Computed properties of Al5Zn (Pmma)

This crystal was modelled from Mg5Zn (Pmma) by replacing Mg by Al.

We optimised the atoms and lattice with plane-wave r2SCAN in our DFT code, keeping the symmetry. For comparison we relaxed it with the hybrid HSE06 (our DFT code), PBEsol (our DFT code) and the machine-learned potential MACE-MPA-0.

Computing times, on virtual CPUs of a shared AMD EPYC server
Method | k-points | One run
r2SCAN (our DFT code) | 3×9×4 | 26 s on 1 CPU
r2SCAN (VASP) | 3×9×4 | not given
PBEsol (our DFT code) | 3×9×4 | 17 s on 1 CPU
SCAN (VASP) | 3×9×4 | not given
HSE06 (our DFT code) | 3×9×4 | 46 s on 2 CPUs
HSE12s (our DFT code) | 3×9×4 | 50 s on 2 CPUs
MACE-MPA-0 | n/a | under 1 s on 1 CPU
One run is the wall time to compute the 12-atom cell from scratch, at fixed geometry with those k-points, plus any analysis of its bands, orbitals and charges, which differs between methods.

HSE06 tends to make a metal's bands too wide and its moments too large, so a GGA is often nearer to measurement. The density of states is a broadened average over interpolated bands, and can be 20% or more from the value at the Fermi level itself.

The crystal is orthorhombic (Pmma). Its primitive cell in extended XYZ format, in Å:
12
Lattice="8.9785 0 0 0 2.7529 0 0 0 7.7091" pbc="T T T"
Al 0 0 0
Al 4.489 0 0
Al 2.245 0 3.494
Al 6.734 0 4.215
Al 2.245 1.376 0.975
Al 6.734 1.376 6.734
Al 0.127 1.376 5.201
Al 8.851 1.376 2.508
Al 4.362 1.376 5.201
Al 4.616 1.376 2.508
Zn 2.245 0 6.22
Zn 6.734 0 1.489

Property | r2SCAN | HSE06 | PBEsol | MACE-MPA-0
Formation energy (eV/atom) | 0.058 | 0.061 | 0.040 | 0.040
Volume per atom (Å³) | 15.88 | 16.40 | 16.07 | 16.34
Bulk modulus (GPa) | n/a | n/a | n/a | 74
Density of states within 0.4 eV of E_F (states/eV per atom) | 0.37 | 0.34 | 0.39 | n/a
Highest phonon at Γ (cm⁻¹) | n/a | n/a | 325 | 273

It has no band gap in r2SCAN, and the states at the Fermi level are mainly Al p and Al s. It has none in HSE06 or HSE12s either. r2SCAN+D4 in our DFT code has no result, as its dispersion term jumps near this geometry.

At 0 K, HSE06 finds no imaginary vibration at the zone centre. In r2SCAN it is unstable against its elements.